Relaxed structures: Ba2AgCu

Films of Ba2AgCu with (010) faces were cut to different thicknesses. Each has the bulk's composition, and bare surfaces. Indices refer to the conventional cell of the ordered crystal (P21/m). The in-plane lattice was held at the bulk's, and all atoms relaxed.

Ba2AgCu (P21/m), relaxed in PBEsol:
{"group": "P2_1/m", "cell": {"a": 6.577, "b": 4.628, "c": 9.105, "beta": 110.28}, "sites": [["Ag", "2e", 0.3765, 0.25, 0.7198], ["Ba", "2e", 0.2241, 0.75, 0.9358], ["Ba", "2e", 0.225, 0.75, 0.4267], ["Cu", "2e", 0.3958, 0.25, 0.2232]]}

Ba2AgCu (P21/m), relaxed in r2SCAN+rVV10:
{"group": "P2_1/m", "cell": {"a": 6.623, "b": 4.682, "c": 9.246, "beta": 110.48}, "sites": [["Ag", "2e", 0.377, 0.25, 0.7198], ["Ba", "2e", 0.2234, 0.75, 0.9354], ["Ba", "2e", 0.2246, 0.75, 0.4266], ["Cu", "2e", 0.3933, 0.25, 0.2227]]}

The (010) surface of Ba2AgCu (P21/m), 4.6 Å film, relaxed in r2SCAN:
8
Lattice="9.3123 0.0004 0 -2.331 6.3287 0 0 0 15.3159" pbc="T T F"
Ba 3.482 4.814 6.334
Ba -1.162 4.936 6.395
Ag 5.823 2.148 6.673
Cu 1.162 2.252 6.945
Cu 5.82 4.077 8.371
Ag 1.158 4.181 8.643
Ba 8.143 1.393 8.921
Ba 3.5 1.515 8.982

The (010) surface of Ba2AgCu (P21/m), 4.6 Å film, relaxed in PBEsol:
8
Lattice="9.1051 -0.0004 0 -2.2797 6.169 0 0 0 15.3159" pbc="T T F"
Ba 3.403 4.696 6.358
Ba -1.136 4.813 6.41
Ag 5.698 2.078 6.671
Cu 1.133 2.178 6.932
Cu 5.693 3.991 8.384
Ag 1.128 4.09 8.645
Ba 7.961 1.355 8.906
Ba 3.422 1.473 8.958

The (010) surface of Ba2AgCu (P21/m), 4.6 Å film, relaxed in r2SCAN+rVV10:
8
Lattice="9.2221 -0.0006 0 -2.3091 6.241 0 0 0 15.3159" pbc="T T F"
Ba 3.446 4.743 6.315
Ba -1.15 4.875 6.375
Ag 5.768 2.105 6.679
Cu 1.147 2.211 6.945
Cu 5.766 4.03 8.371
Ag 1.144 4.135 8.637
Ba 8.063 1.366 8.941
Ba 3.467 1.498 9.001

The (010) surface of Ba2AgCu (P21/m), 6.9 Å film, relaxed in r2SCAN:
12
Lattice="9.3123 0.0004 0 -2.331 6.3287 0 0 0 17.6307" pbc="T T F"
Ba -1.176 4.87 6.405
Ba 3.497 4.858 6.426
Ag 5.831 2.364 6.715
Cu 1.153 2.448 6.791
Ba 3.431 1.418 8.815
Ba 8.207 1.374 8.815
Cu 5.828 4.026 8.815
Ag 1.14 4.127 8.815
Cu 1.153 2.448 10.839
Ag 5.831 2.364 10.915
Ba -1.176 4.87 11.225
Ba 3.497 4.858 11.204

The (010) surface of Ba2AgCu (P21/m), 6.9 Å film, relaxed in PBEsol:
12
Lattice="9.1051 -0.0004 0 -2.2797 6.169 0 0 0 17.6307" pbc="T T F"
Ba 3.421 4.75 6.474
Ba -1.152 4.779 6.458
Ag 5.704 2.281 6.709
Cu 1.123 2.353 6.798
Ba 8.015 1.344 8.815
Ba 3.363 1.39 8.815
Cu 5.702 3.923 8.815
Ag 1.112 4.027 8.815
Cu 1.123 2.353 10.833
Ag 5.704 2.281 10.921
Ba 3.421 4.75 11.156
Ba -1.152 4.779 11.173

The (010) surface of Ba2AgCu (P21/m), 6.9 Å film, relaxed in r2SCAN+rVV10:
12
Lattice="9.2221 -0.0006 0 -2.3091 6.241 0 0 0 17.6307" pbc="T T F"
Ba -1.164 4.822 6.392
Ba 3.46 4.797 6.414
Ag 5.777 2.321 6.718
Cu 1.139 2.397 6.792
Ba 8.125 1.348 8.815
Ba 3.401 1.398 8.815
Cu 5.773 3.973 8.815
Ag 1.125 4.071 8.815
Cu 1.139 2.397 10.838
Ag 5.777 2.321 10.912
Ba -1.164 4.822 11.238
Ba 3.46 4.797 11.216

The (010) surface of Ba2AgCu (P21/m), 9.3 Å film, relaxed in r2SCAN:
16
Lattice="9.3123 0.0004 0 -2.331 6.3287 0 0 0 19.9439" pbc="T T F"
Ba 3.476 4.717 6.363
Ba -1.182 4.763 6.368
Ag 5.811 2.194 6.637
Cu 1.145 2.297 6.768
Cu 5.824 3.852 8.686
Ba 8.182 1.35 8.814
Ba 3.441 1.372 8.842
Ag 1.141 3.947 8.791
Ba -1.201 4.98 11.13
Ba 3.54 4.957 11.102
Ag 5.84 2.382 11.153
Cu 1.158 2.478 11.258
Cu 5.836 4.032 13.176
Ag 1.17 4.135 13.307
Ba 3.505 1.612 13.581
Ba 8.164 1.566 13.576

The (010) surface of Ba2AgCu (P21/m), 9.3 Å film, relaxed in PBEsol:
16
Lattice="9.1051 -0.0004 0 -2.2797 6.169 0 0 0 19.9439" pbc="T T F"
Ba -1.151 4.65 6.444
Ba 3.405 4.597 6.441
Ag 5.689 2.098 6.671
Cu 1.121 2.189 6.802
Cu 5.703 3.748 8.721
Ba 8.002 1.292 8.836
Ag 1.115 3.843 8.819
Ba 3.37 1.32 8.861
Ag 5.71 2.326 11.125
Ba 3.456 4.848 11.083
Ba -1.177 4.877 11.108
Cu 1.123 2.42 11.223
Cu 5.704 3.979 13.142
Ag 1.136 4.07 13.273
Ba 7.977 1.519 13.5
Ba 3.42 1.572 13.503

The (010) surface of Ba2AgCu (P21/m), 9.3 Å film, relaxed in r2SCAN+rVV10:
16
Lattice="9.2221 -0.0006 0 -2.3091 6.241 0 0 0 19.9439" pbc="T T F"
Ba 3.44 4.647 6.358
Ba -1.17 4.703 6.365
Ag 5.756 2.139 6.659
Cu 1.134 2.23 6.783
Cu 5.77 3.805 8.695
Ba 8.102 1.31 8.826
Ag 1.127 3.891 8.794
Ba 3.41 1.34 8.856
Ag 5.786 2.349 11.149
Ba -1.189 4.931 11.118
Ba 3.503 4.9 11.088
Cu 1.143 2.436 11.249
Cu 5.779 4.011 13.16
Ag 1.157 4.101 13.285
Ba 8.083 1.537 13.579
Ba 3.473 1.593 13.586
